Hf6V7Ni (P63/mmc)

The starting structure is that of Hf9W4Co (P63/mmc), with W replaced by V, Co replaced by Ni, and the Hf on one of its sites replaced by V.

Method
VASP relaxed the atoms and the lattice in PBE, with PBE PAW potentials (V_pv, Ni_pv, Hf_pv), a 520 eV cutoff, Gaussian smearing of 0.1 eV and 4×4×3 k-points along the computed cell's own vectors. The spins are collinear and spin–orbit coupling is left out, so no moment has an orbital part. An atom's moment is the part within a sphere round it, so the atoms' moments needn't add up to the cell's.

Computing times, on virtual CPUs of a shared Intel Xeon server
Method | k-points | Work | Runs | Total CPU time
PBE (VASP) | 4×4×3 | 1 cell of 28 atoms, relaxed | 9 | 16 h
A total includes any relaxation, mostly from another method's geometry, and further runs for band edges, spin states, other properties or references, whose cells and meshes can differ.

The PBE formation energy is against the pure elements, each relaxed by the same method, and has no fitted corrections. In a test on known compounds, such values lay typically 0.05 eV per atom from measured enthalpies, and over 0.18 in one case of ten.

Results
Net spin moment of the 28-atom cell: PBE gives 0.00 μB
Formation energy: PBE gives 0.072 eV/atom
Volume: PBE gives 17.33 Å³ per atom

In PBE the state given has no atom with a moment of 0.1 μB or more, and no gap or one of under 0.1 eV. Its spins started with sizes of 2.5 μB on V and 1.5 μB on Ni. The crystal was relaxed from a start with parallel spins. No antiparallel start was tried, and one might keep its moments. The relaxation kept the symmetry of the atoms and their starting spins. Any distortions of under 0.02 Å were then averaged out.

As the formation energy is positive, the crystal is unstable against its elements in this method.

Structure
The crystal is hexagonal, P63/mmc (No. 194), with a = 8.041 Å, c = 8.669 Å. These and the sites are of the conventional cell, and the computed one has 28 atoms.

Element | Site | Position | Spin moment in PBE (μB)
V | 6h | 0.5575, 0.1151, 1/4 | 0.00
V | 6h | 0.2368, 0.1184, 1/4 | 0.00
V | 2a | 0, 0, 0 | 0.00
Ni | 2c | 1/3, 2/3, 1/4 | 0.00
Hf | 12k | 0.2025, 0.4050, 0.0539 | 0.00